Relaxed structures: Ti3Ta2Nb2N7

Hydrostatic pressure was applied to Ti3Ta2Nb2N7. The atoms and the lattice relaxed at each pressure.

Ti3Ta2Nb2N7 (R3m), unstable to distortion according to a learned potential, relaxed in rSCAN (VASP):
{"group": "R3m", "cell": {"a": 3.042, "c": 53.26}, "sites": [["N", "3a", 0, 0, 0.1425], ["N", "3a", 0, 0, 0.288], ["N", "3a", 0, 0, 0.4273], ["N", "3a", 0, 0, 0.571], ["N", "3a", 0, 0, 0.7117], ["N", "3a", 0, 0, 0.86], ["N", "3a", 0, 0, 0.9995], ["Nb", "3a", 0, 0, 0.5019], ["Nb", "3a", 0, 0, 0.9296], ["Ta", "3a", 0, 0, 0.0691], ["Ta", "3a", 0, 0, 0.7852], ["Ti", "3a", 0, 0, 0.2155], ["Ti", "3a", 0, 0, 0.3555], ["Ti", "3a", 0, 0, 0.6432]]}

Ti3Ta2Nb2N7 (R3m), at 3 GPa, relaxed in PBE (VASP):
{"group": "R3m", "cell": {"a": 3.049, "c": 53.202}, "sites": [["N", "3a", 0, 0, 0.0006], ["N", "3a", 0, 0, 0.1402], ["N", "3a", 0, 0, 0.2883], ["N", "3a", 0, 0, 0.4288], ["N", "3a", 0, 0, 0.5726], ["N", "3a", 0, 0, 0.7123], ["N", "3a", 0, 0, 0.8572], ["Nb", "3a", 0, 0, 0.0704], ["Nb", "3a", 0, 0, 0.4981], ["Ta", "3a", 0, 0, 0.2147], ["Ta", "3a", 0, 0, 0.9309], ["Ti", "3a", 0, 0, 0.3568], ["Ti", "3a", 0, 0, 0.6446], ["Ti", "3a", 0, 0, 0.7844]]}

Ti3Ta2Nb2N7 (R3m), at 3 GPa, relaxed in rSCAN (VASP):
{"group": "R3m", "cell": {"a": 3.033, "c": 53.102}, "sites": [["N", "3a", 0, 0, 0.0005], ["N", "3a", 0, 0, 0.14], ["N", "3a", 0, 0, 0.2884], ["N", "3a", 0, 0, 0.429], ["N", "3a", 0, 0, 0.5727], ["N", "3a", 0, 0, 0.712], ["N", "3a", 0, 0, 0.8575], ["Nb", "3a", 0, 0, 0.0704], ["Nb", "3a", 0, 0, 0.4981], ["Ta", "3a", 0, 0, 0.2148], ["Ta", "3a", 0, 0, 0.9309], ["Ti", "3a", 0, 0, 0.3568], ["Ti", "3a", 0, 0, 0.6445], ["Ti", "3a", 0, 0, 0.7845]]}

Ti3Ta2Nb2N7 (R3m), at 6 GPa, relaxed in PBE (VASP):
{"group": "R3m", "cell": {"a": 3.039, "c": 53.043}, "sites": [["N", "3a", 0, 0, 0.0006], ["N", "3a", 0, 0, 0.1401], ["N", "3a", 0, 0, 0.2884], ["N", "3a", 0, 0, 0.4289], ["N", "3a", 0, 0, 0.5727], ["N", "3a", 0, 0, 0.7123], ["N", "3a", 0, 0, 0.8572], ["Nb", "3a", 0, 0, 0.0704], ["Nb", "3a", 0, 0, 0.498], ["Ta", "3a", 0, 0, 0.2146], ["Ta", "3a", 0, 0, 0.9309], ["Ti", "3a", 0, 0, 0.3568], ["Ti", "3a", 0, 0, 0.6446], ["Ti", "3a", 0, 0, 0.7844]]}

Ti3Ta2Nb2N7 (R3m), at 6 GPa, relaxed in rSCAN (VASP):
{"group": "R3m", "cell": {"a": 3.024, "c": 52.954}, "sites": [["N", "3a", 0, 0, 0.1426], ["N", "3a", 0, 0, 0.288], ["N", "3a", 0, 0, 0.4273], ["N", "3a", 0, 0, 0.571], ["N", "3a", 0, 0, 0.7115], ["N", "3a", 0, 0, 0.86], ["N", "3a", 0, 0, 0.9995], ["Nb", "3a", 0, 0, 0.5019], ["Nb", "3a", 0, 0, 0.9297], ["Ta", "3a", 0, 0, 0.0691], ["Ta", "3a", 0, 0, 0.7852], ["Ti", "3a", 0, 0, 0.2155], ["Ti", "3a", 0, 0, 0.3555], ["Ti", "3a", 0, 0, 0.6432]]}

Ti3Ta2Nb2N7 (R3m), at 12 GPa, relaxed in PBE (VASP):
{"group": "R3m", "cell": {"a": 3.02, "c": 52.743}, "sites": [["N", "3a", 0, 0, 0.0006], ["N", "3a", 0, 0, 0.14], ["N", "3a", 0, 0, 0.2886], ["N", "3a", 0, 0, 0.4289], ["N", "3a", 0, 0, 0.5727], ["N", "3a", 0, 0, 0.7122], ["N", "3a", 0, 0, 0.8571], ["Nb", "3a", 0, 0, 0.0704], ["Nb", "3a", 0, 0, 0.498], ["Ta", "3a", 0, 0, 0.2146], ["Ta", "3a", 0, 0, 0.931], ["Ti", "3a", 0, 0, 0.3568], ["Ti", "3a", 0, 0, 0.6447], ["Ti", "3a", 0, 0, 0.7844]]}

Ti3Ta2Nb2N7 (R3m), at 12 GPa, relaxed in rSCAN (VASP):
{"group": "R3m", "cell": {"a": 3.007, "c": 52.674}, "sites": [["N", "3a", 0, 0, 0.0006], ["N", "3a", 0, 0, 0.1399], ["N", "3a", 0, 0, 0.2886], ["N", "3a", 0, 0, 0.429], ["N", "3a", 0, 0, 0.5728], ["N", "3a", 0, 0, 0.712], ["N", "3a", 0, 0, 0.8573], ["Nb", "3a", 0, 0, 0.0703], ["Nb", "3a", 0, 0, 0.498], ["Ta", "3a", 0, 0, 0.2147], ["Ta", "3a", 0, 0, 0.931], ["Ti", "3a", 0, 0, 0.3568], ["Ti", "3a", 0, 0, 0.6445], ["Ti", "3a", 0, 0, 0.7844]]}
